TiNiCuZn (F-43m)

The starting structure is a calculated one from the Open Quantum Materials Database.

We optimised the atoms and lattice with plane-wave r2SCAN in our DFT code, keeping the symmetry. For comparison we relaxed it with PBEsol (our DFT code).

Computing times, on virtual CPUs of a shared AMD EPYC server
Method | k-points | One run
r2SCAN (our DFT code) | 11×11×11 | 25 s on 1 CPU
PBEsol (our DFT code) | 11×11×11 | 18 s on 1 CPU
r2SCAN+rVV10 (our DFT code) | 11×11×11 | 16 s on 1 CPU
r2SCAN-L (VASP) | 11×11×11 | not given
HSE06 (our DFT code) | 9×9×9 | 44 s on 4 CPUs
HISS (our DFT code) | 9×9×9 | 54 s on 4 CPUs
One run is the wall time to compute the 4-atom cell from scratch, at fixed geometry with those k-points, plus any analysis of its bands, orbitals and charges, which differs between methods.

The properties listed below are for a state with no moment on Ni. The plasma energy is the unscreened one, from the bands' slopes on the Fermi surface, which was sampled on a fine grid of its own, and not on the k-mesh. It is not the plasmon's energy, which is shifted by transitions between bands. Among metals that have been measured, Drude fits to optical data mostly come within 10% of such values for simple and noble metals. They are up to about 40% lower for transition metals and their compounds, and lower still for strongly correlated ones. The resistivity is only the part that phonons cause in a perfect, ordered crystal, by the Boltzmann equation with harmonic phonons and no thermal expansion. In tests, half of 74 compounds measured 1.1 to 2 times r2SCAN's value, or 1.2 to 2.1 times PBEsol's, in part from their defects. A quarter measured more, carbides often several times as much, and a few about a third less than was computed. With a mean free path under about 3 nm a real metal's resistivity begins to saturate. That is left out, and may be why PBEsol puts titanium's and vanadium's about 25% high. Vanadium's is 60% high in r2SCAN, which makes its coupling too strong.

The crystal is cubic (F-43m). Its primitive cell in JSON:
{"lattice_angstrom": [[0.0, 2.9376, 2.9376], [2.9376, 0.0, 2.9376], [2.9376, 2.9376, 0.0]], "species": ["Ti", "Ni", "Cu", "Zn"], "fractional": [[0.0, 0.0, 0.0], [0.75, 0.75, 0.75], [0.25, 0.25, 0.25], [0.5, 0.5, 0.5]]}

At 0 K, r2SCAN finds no imaginary vibration in a supercell of 256 atoms.

Formation energy (eV/atom): r2SCAN gives −0.283, PBEsol gives −0.291
Volume per atom (Å³): r2SCAN gives 12.67, PBEsol gives 12.51
Resistivity from phonons at 300 K (mean over directions), in μΩ cm: r2SCAN gives 45.2, PBEsol gives 51.7
Drude plasma energy (mean over directions), in eV: r2SCAN gives 4.10, PBEsol gives 3.99

It has no band gap in r2SCAN, and the states at the Fermi level are mainly Ti d and Ni d. It has none in HSE06 or HISS either.